CaHfNP (R3m)

The starting structure is that of ScN (Fm-3m), with half of the N replaced by P and Sc replaced by equal parts of Ca and Hf in one ordered arrangement.

GPAW relaxed the cell in PBE, with GPAW's PBE PAW data sets, plane waves to 850 eV, Gaussian smearing of 0.1 eV. A copy was also relaxed with the machine-learned potential PET-OMat-S.

Computing times, on virtual CPUs of a shared server
Method | k-points | One run
PBE (GPAW) | 11×11×11 | 6.5 min on 4 CPUs
PET-OMat-S | n/a | under 1 s on 1 CPU
One run is the wall time to compute the 4-atom cell from scratch, at fixed geometry with those k-points, plus any analysis of its bands, orbitals and charges, which differs between methods.

The density of states is a broadened average over interpolated bands, and can be 20% or more from the value at the Fermi level itself. The formation energy's elemental references include orthorhombic P. The Fermi velocity is from interpolated bands, which at times puts it 10 to 20% too low.

The crystal is trigonal (R3m). Its primitive cell in POSCAR format:
CaHfNP
1.0
1.7555 3.0407 0
-1.7555 3.0407 0
0 -2.0271 6.2682
N P Ca Hf
1 1 1 1
Direct
0.7373 0.7373 0.2119
0.2589 0.2589 0.7767
0.4906 0.4906 0.4718
0.0132 0.0132 0.0396

At 0 K, PET-OMat-S finds no imaginary vibration in a supercell of 32 atoms.

Property | Method and value
Formation energy (eV/atom) | PBE gives −1.258, PET-OMat-S gives −1.310
Volume per atom (Å³) | PBE gives 16.73, PET-OMat-S gives 16.66
Bulk modulus (GPa) | PET-OMat-S gives 112
Density of states at E_F (states/eV per atom) | PBE gives 0.16
Mean Fermi velocity (10⁵ m/s) | PBE gives 5.5

It has no band gap in PBE, and the states at the Fermi level are mainly Hf d and P p.